Relaxed structures: HfPdSn

One point defect at a time was put into HfPdSn: Pd vacancy; Sn vacancy; Pd-on-Sn antisite. The perfect cell has 24 atoms. Its lattice was held, and the atoms relaxed.

HfPdSn (F-43m), relaxed in r2SCAN (VASP):
{"group": "F-43m", "cell": {"a": 6.318}, "sites": [["Hf", "4a", 0, 0, 0], ["Pd", "4c", 0.25, 0.25, 0.25], ["Sn", "4b", 0, 0, 0.5]]}

A neutral Pd vacancy in HfPdSn (F-43m), 24-atom cell, relaxed in r2SCAN (VASP):
{"group": "F-43m", "cell": {"a": 12.635}, "sites": [["Hf", "16e", 0.1201, 0.1201, 0.1201], ["Hf", "16e", 0.1253, 0.1253, 0.6253], ["Pd", "4b", 0, 0, 0.5], ["Pd", "24g", 0.0004, 0.25, 0.25], ["Sn", "16e", 0.1214, 0.1214, 0.8786], ["Sn", "16e", 0.1258, 0.1258, 0.3742]]}

A neutral Pd vacancy in HfPdSn (F-43m), 24-atom cell, relaxed in LDA (VASP):
{"group": "F-43m", "cell": {"a": 12.461}, "sites": [["Hf", "16e", 0.12, 0.12, 0.12], ["Hf", "16e", 0.1253, 0.1253, 0.6253], ["Pd", "4b", 0, 0, 0.5], ["Pd", "24g", 0.0002, 0.25, 0.25], ["Sn", "16e", 0.1211, 0.1211, 0.8789], ["Sn", "16e", 0.1259, 0.1259, 0.3741]]}

A neutral Sn vacancy in HfPdSn (F-43m), 24-atom cell, relaxed in r2SCAN (VASP):
{"group": "F-43m", "cell": {"a": 12.635}, "sites": [["Hf", "4a", 0, 0, 0], ["Hf", "4b", 0, 0, 0.5], ["Hf", "24g", 0.0008, 0.25, 0.75], ["Pd", "16e", 0.1242, 0.1242, 0.8758], ["Pd", "16e", 0.1252, 0.1252, 0.3748], ["Sn", "4c", 0.25, 0.25, 0.25], ["Sn", "24f", 0, 0, 0.2518]]}

A neutral Sn vacancy in HfPdSn (F-43m), 24-atom cell, relaxed in LDA (VASP):
{"group": "F-43m", "cell": {"a": 12.461}, "sites": [["Hf", "4a", 0, 0, 0], ["Hf", "4b", 0, 0, 0.5], ["Hf", "24g", 0.001, 0.25, 0.75], ["Pd", "16e", 0.1244, 0.1244, 0.8756], ["Pd", "16e", 0.1253, 0.1253, 0.3747], ["Sn", "4c", 0.25, 0.25, 0.25], ["Sn", "24f", 0, 0, 0.2518]]}

A neutral Pd-on-Sn antisite in HfPdSn (F-43m), 24-atom cell, relaxed in r2SCAN (VASP):
{"group": "F-43m", "cell": {"a": 12.635}, "sites": [["Hf", "4a", 0, 0, 0], ["Hf", "4b", 0, 0, 0.5], ["Hf", "24g", 0.0034, 0.25, 0.75], ["Pd", "4d", 0.25, 0.25, 0.75], ["Pd", "16e", 0.1225, 0.1225, 0.8775], ["Pd", "16e", 0.1251, 0.1251, 0.3749], ["Sn", "4c", 0.25, 0.25, 0.25], ["Sn", "24f", 0, 0, 0.252]]}

A neutral Pd-on-Sn antisite in HfPdSn (F-43m), 24-atom cell, relaxed in LDA (VASP):
{"group": "F-43m", "cell": {"a": 12.461}, "sites": [["Hf", "4a", 0, 0, 0], ["Hf", "4b", 0, 0, 0.5], ["Hf", "24g", 0.0037, 0.25, 0.75], ["Pd", "4d", 0.25, 0.25, 0.75], ["Pd", "16e", 0.1226, 0.1226, 0.8774], ["Pd", "16e", 0.1251, 0.1251, 0.3749], ["Sn", "4c", 0.25, 0.25, 0.25], ["Sn", "24f", 0, 0, 0.252]]}
